Relaxed structures: BaYAgTe3

In BaYAgTe3, one Ba atom in 6 was replaced by Sr or Cs. All runs used one cell of 36 atoms, in which the atoms and the lattice relaxed.

BaYAgTe3 (Cmcm), relaxed in HSE06:
{"group": "Cmcm", "cell": {"a": 4.521, "b": 15.086, "c": 11.466}, "sites": [["Ag", "4c", 0, 0.4697, 0.25], ["Ba", "4c", 0, 0.2446, 0.75], ["Te", "4c", 0, 0.0803, 0.25], ["Te", "8f", 0, 0.3623, 0.0513], ["Y", "4a", 0, 0, 0]]}

Sr substituting for Ba in BaYAgTe3 (Cmcm), 1 in 6, relaxed in r2SCAN:
{"group": "Amm2", "cell": {"a": 11.49, "b": 13.547, "c": 15.07}, "sites": [["Ag", "2a", 0, 0, 0.8023], ["Ag", "2b", 0.5, 0, 0.867], ["Ag", "4d", 0, 0.1666, 0.3028], ["Ag", "4e", 0.5, 0.1703, 0.3602], ["Ba", "2a", 0, 0, 0.0891], ["Ba", "4d", 0, 0.1663, 0.5894], ["Ba", "4e", 0.5, 0.1676, 0.0791], ["Sr", "2b", 0.5, 0, 0.5734], ["Te", "2a", 0, 0, 0.4135], ["Te", "2b", 0.5, 0, 0.2531], ["Te", "4c", 0.1987, 0, 0.696], ["Te", "4c", 0.3014, 0, 0.9724], ["Te", "4d", 0, 0.1669, 0.9135], ["Te", "4e", 0.5, 0.1615, 0.7501], ["Te", "8f", 0.1983, 0.167, 0.1958], ["Te", "8f", 0.3057, 0.1646, 0.4722], ["Y", "4c", 0.2505, 0, 0.3336], ["Y", "8f", 0.2509, 0.1667, 0.8339]]}

Sr substituting for Ba in BaYAgTe3 (Cmcm), 1 in 6, relaxed in PBEsol:
{"group": "Amm2", "cell": {"a": 11.267, "b": 13.301, "c": 14.768}, "sites": [["Ag", "2a", 0, 0, 0.8015], ["Ag", "2b", 0.5, 0, 0.8681], ["Ag", "4d", 0, 0.1666, 0.3024], ["Ag", "4e", 0.5, 0.1705, 0.3606], ["Ba", "2a", 0, 0, 0.0902], ["Ba", "4d", 0, 0.1663, 0.5904], ["Ba", "4e", 0.5, 0.1677, 0.0785], ["Sr", "2b", 0.5, 0, 0.5706], ["Te", "2a", 0, 0, 0.4147], ["Te", "2b", 0.5, 0, 0.2521], ["Te", "4c", 0.2002, 0, 0.6934], ["Te", "4c", 0.3001, 0, 0.9754], ["Te", "4d", 0, 0.1667, 0.9146], ["Te", "4e", 0.5, 0.1609, 0.7489], ["Te", "8f", 0.1993, 0.1671, 0.1932], ["Te", "8f", 0.3044, 0.1647, 0.4746], ["Y", "4c", 0.2502, 0, 0.3333], ["Y", "8f", 0.251, 0.1667, 0.8341]]}

Sr substituting for Ba in BaYAgTe3 (Cmcm), 1 in 6, relaxed in HSE06:
{"group": "Amm2", "cell": {"a": 11.456, "b": 13.517, "c": 15.033}, "sites": [["Ag", "2a", 0, 0, 0.8024], ["Ag", "2b", 0.5, 0, 0.8667], ["Ag", "4d", 0, 0.1666, 0.303], ["Ag", "4e", 0.5, 0.1697, 0.3602], ["Ba", "2a", 0, 0, 0.0892], ["Ba", "4d", 0, 0.1663, 0.5894], ["Ba", "4e", 0.5, 0.1677, 0.0789], ["Sr", "2b", 0.5, 0, 0.5735], ["Te", "2a", 0, 0, 0.414], ["Te", "2b", 0.5, 0, 0.2523], ["Te", "4c", 0.1995, 0, 0.6957], ["Te", "4c", 0.3006, 0, 0.9725], ["Te", "4d", 0, 0.1668, 0.9141], ["Te", "4e", 0.5, 0.1617, 0.7497], ["Te", "8f", 0.199, 0.167, 0.1956], ["Te", "8f", 0.3047, 0.1647, 0.4723], ["Y", "4c", 0.2506, 0, 0.3336], ["Y", "8f", 0.2508, 0.1667, 0.8339]]}

Cs substituting for Ba in BaYAgTe3 (Cmcm), 1 in 6, relaxed in r2SCAN:
{"group": "Amm2", "cell": {"a": 11.511, "b": 13.535, "c": 15.341}, "sites": [["Ag", "2a", 0, 0, 0.8031], ["Ag", "2b", 0.5, 0, 0.8642], ["Ag", "4d", 0, 0.1678, 0.3021], ["Ag", "4e", 0.5, 0.1645, 0.3682], ["Ba", "2a", 0, 0, 0.0885], ["Ba", "4d", 0, 0.1665, 0.5876], ["Ba", "4e", 0.5, 0.1706, 0.0772], ["Cs", "2b", 0.5, 0, 0.5801], ["Te", "2a", 0, 0, 0.4112], ["Te", "2b", 0.5, 0, 0.2547], ["Te", "4c", 0.1946, 0, 0.6966], ["Te", "4c", 0.3027, 0, 0.9706], ["Te", "4d", 0, 0.1662, 0.9127], ["Te", "4e", 0.5, 0.1703, 0.7596], ["Te", "8f", 0.197, 0.1666, 0.1959], ["Te", "8f", 0.2958, 0.1702, 0.4667], ["Y", "4c", 0.2506, 0, 0.3339], ["Y", "8f", 0.2497, 0.1656, 0.8325]]}

Cs substituting for Ba in BaYAgTe3 (Cmcm), 1 in 6, relaxed in PBEsol:
{"group": "Amm2", "cell": {"a": 11.284, "b": 13.273, "c": 15.024}, "sites": [["Ag", "2a", 0, 0, 0.8022], ["Ag", "2b", 0.5, 0, 0.8658], ["Ag", "4d", 0, 0.1678, 0.3015], ["Ag", "4e", 0.5, 0.1651, 0.3684], ["Ba", "2a", 0, 0, 0.0895], ["Ba", "4d", 0, 0.1665, 0.5884], ["Ba", "4e", 0.5, 0.1702, 0.0768], ["Cs", "2b", 0.5, 0, 0.58], ["Te", "2a", 0, 0, 0.4122], ["Te", "2b", 0.5, 0, 0.2534], ["Te", "4c", 0.1959, 0, 0.6936], ["Te", "4c", 0.301, 0, 0.9736], ["Te", "4d", 0, 0.1662, 0.9137], ["Te", "4e", 0.5, 0.1697, 0.7581], ["Te", "8f", 0.1983, 0.1667, 0.1932], ["Te", "8f", 0.2947, 0.1701, 0.4696], ["Y", "4c", 0.251, 0, 0.3339], ["Y", "8f", 0.2499, 0.1654, 0.8325]]}

Cs substituting for Ba in BaYAgTe3 (Cmcm), 1 in 6, relaxed in HSE06:
{"group": "Amm2", "cell": {"a": 11.469, "b": 13.482, "c": 15.346}, "sites": [["Ag", "2a", 0, 0, 0.8037], ["Ag", "2b", 0.5, 0, 0.8638], ["Ag", "4d", 0, 0.1676, 0.3025], ["Ag", "4e", 0.5, 0.1645, 0.368], ["Ba", "2a", 0, 0, 0.0887], ["Ba", "4d", 0, 0.1665, 0.5881], ["Ba", "4e", 0.5, 0.1706, 0.0768], ["Cs", "2b", 0.5, 0, 0.58], ["Te", "2a", 0, 0, 0.412], ["Te", "2b", 0.5, 0, 0.2539], ["Te", "4c", 0.1952, 0, 0.6967], ["Te", "4c", 0.3018, 0, 0.9706], ["Te", "4d", 0, 0.1663, 0.9134], ["Te", "4e", 0.5, 0.1705, 0.7589], ["Te", "8f", 0.1978, 0.1665, 0.1959], ["Te", "8f", 0.2949, 0.1702, 0.4667], ["Y", "4c", 0.2505, 0, 0.3338], ["Y", "8f", 0.2497, 0.1657, 0.8325]]}
